Crystal record: Mg4HgZnTe6 (P3m1)

This crystal was built from Cd4HgZnSe6 (P3m1; itself made from CdSe by substitution) by replacing Se by Te, then replacing Cd by Mg.

Method
The geometry is from HSE06 (our DFT code, 420 eV cutoff) under symmetry constraints. Values from r2SCAN (our DFT code) follow a separate relaxation.

Computing times, on virtual CPUs of a shared AMD EPYC server
Method | k-points | One run
HSE06 (our DFT code) | 4×4×1 | 66 s on 2 CPUs
r2SCAN (our DFT code) | 7×7×1 | 51 s on 1 CPU
GLLB-SC (GPAW) | 7×7×1 | not given
TASK (VASP) | 7×7×1 | not given
B3LYP (our DFT code) | 4×4×1 | 64 s on 2 CPUs
One run is the wall time to compute the 12-atom cell from scratch, at fixed geometry with those k-points, plus any analysis of its bands, orbitals and charges, which differs between methods. Semilocal runs correct the energies, forces and stresses of HSE06 (our DFT code) and B3LYP (our DFT code) for a coarse k-mesh, and a single run's time leaves them out.

Spin-orbit coupling is left out of the properties listed below, though the crystal holds Hg and Te. The HSE06 k-mesh is coarse, which can put its gap about 0.05 eV off.

Structure
{"space_group": "P3m1 (No. 156)", "abc_angstrom": [4.544, 4.544, 22.312], "angles": [90, 90, 120], "sites": [["Zn", "1b", 0.3333, 0.6667, 0.4994], ["Te", "1b", 0.3333, 0.6667, 0.2948], ["Te", "1a", 0, 0, 0.127], ["Te", "1b", 0.3333, 0.6667, 0.6193], ["Te", "1a", 0, 0, 0.4632], ["Te", "1b", 0.3333, 0.6667, 0.9598], ["Te", "1a", 0, 0, 0.7868], ["Mg", "1b", 0.3333, 0.6667, 0.1693], ["Mg", "1a", 0, 0, 0.3372], ["Mg", "1a", 0, 0, 0.6608], ["Mg", "1a", 0, 0, 0.0013], ["Hg", "1b", 0.3333, 0.6667, 0.8329]]}

Properties
Band gap (eV): HSE06 gives 1.51, r2SCAN gives 1.12
Formation energy (eV/atom): HSE06 gives −0.832, r2SCAN gives −0.816
Volume per atom (Å³): HSE06 gives 33.25, r2SCAN gives 33.23

In HSE06 the gap is direct. OptB88-vdW in the program VASP disagrees on the band gap, giving 0.65 eV. Local-orbital PBEsol+D3 in the program GPAW disagrees on the band gap, giving 0.67 eV.

Stability
At 0 K, HSE06 finds no imaginary vibration at the zone centre, though PBEsol in our DFT code finds a vibration that is very soft or unstable.